Relaxed structures: Sr2HfTiO6

In Sr2HfTiO6, one O atom in 24 (4-fold site) was replaced by N or P. All runs used one cell of 40 atoms, in which the atoms and the lattice relaxed.

N substituting for O (4-fold site) in Sr2HfTiO6 (I4/m), 1 in 24, spin-polarized, relaxed in PBE (Quantum ESPRESSO):
40
Lattice="-5.6459 -5.6517 0 -5.69 5.6957 0 0.022 -5.6737 -8.1328" pbc="T T T"
Ti -5.631 -11.302 -8.125
Hf -8.462 -8.476 -8.128
O -7.24 -6.798 -8.118
O -9.7 -4.486 -8.112
O -6.787 -4.031 -8.06
O -4.488 -1.588 -8.091
O -5.727 0.074 -6.163
Sr -5.63 -8.464 -6.135
O -5.616 -5.675 -6.142
Sr -2.826 -5.663 -6.118
Sr -8.481 -5.63 -6.134
O -2.743 -2.917 -6.074
Sr -5.648 -2.787 -6.095
O -8.5 -2.79 -6.044
Hf -5.648 -5.634 -4.066
O -1.734 -4.521 -4.066
O -7.355 -4.439 -4.066
O -10.11 -3.954 -4.066
O -4.473 -3.921 -4.066
Ti -8.486 -2.796 -4.066
Ti -2.794 -2.849 -4.066
O -6.858 -1.682 -4.066
O -1.244 -1.673 -4.066
N -4.014 -1.281 -4.066
O -9.654 -1.186 -4.066
Hf -5.712 0.065 -4.066
O -2.743 -2.917 -2.059
O -8.5 -2.79 -2.089
O -5.616 -5.675 -1.991
Sr -5.648 -2.787 -2.038
Sr -8.516 0.033 -2.014
Sr -2.835 0.022 -1.998
O -5.727 0.074 -1.97
Sr -5.674 2.883 -1.998
O -6.787 -4.031 -0.073
O -4.488 -1.588 -0.042
O -1.594 -1.147 -0.015
Ti -5.675 0.046 -0.008
O -4.054 1.166 -0.021
Hf -8.506 2.872 -0.005

P substituting for O (4-fold site) in Sr2HfTiO6 (I4/m), 1 in 24, spin-polarized, relaxed in PBE (Quantum ESPRESSO):
40
Lattice="-5.656 -5.6739 0 -5.9235 5.9419 0 0.1337 -5.8079 -8.078" pbc="T T T"
Ti -5.6 -11.347 -8.06
O -7.161 -6.903 -8.062
O -4.101 -4.464 -8.074
Hf -2.856 -2.776 -7.999
O -6.916 -4.079 -7.86
O -4.416 -1.505 -7.878
Sr -5.544 -8.46 -6.188
Sr -8.521 -5.382 -6.214
O -5.568 -5.818 -6.109
Sr -2.857 -5.737 -6.143
O -5.992 0.333 -6.141
O -2.491 -3.153 -6.038
O -8.659 -2.698 -6.024
Sr -5.846 -2.682 -6.013
Hf -5.691 -5.626 -4.039
O -1.865 -4.836 -4.039
O -7.371 -4.507 -4.039
O -4.481 -3.991 -4.039
O -10.332 -3.794 -4.039
Ti -2.514 -3.058 -4.039
Ti -8.731 -2.55 -4.039
O -1.034 -1.913 -4.039
O -7.044 -1.582 -4.039
P -4.023 -1.26 -4.039
O -9.817 -1.054 -4.039
Hf -5.963 0.311 -4.039
O -8.659 -2.698 -2.054
Sr -5.846 -2.682 -2.065
O -5.568 -5.818 -1.969
O -2.491 -3.153 -2.04
Sr -8.781 0.205 -1.935
O -5.992 0.333 -1.937
Sr -2.865 0.292 -1.864
Sr -5.812 3.156 -1.89
O -6.916 -4.079 -0.218
O -4.416 -1.505 -0.2
Hf -2.856 -2.776 -0.079
O -1.505 -1.229 -0.016
Ti -5.867 0.268 -0.018
O -10.024 1.478 -0.004
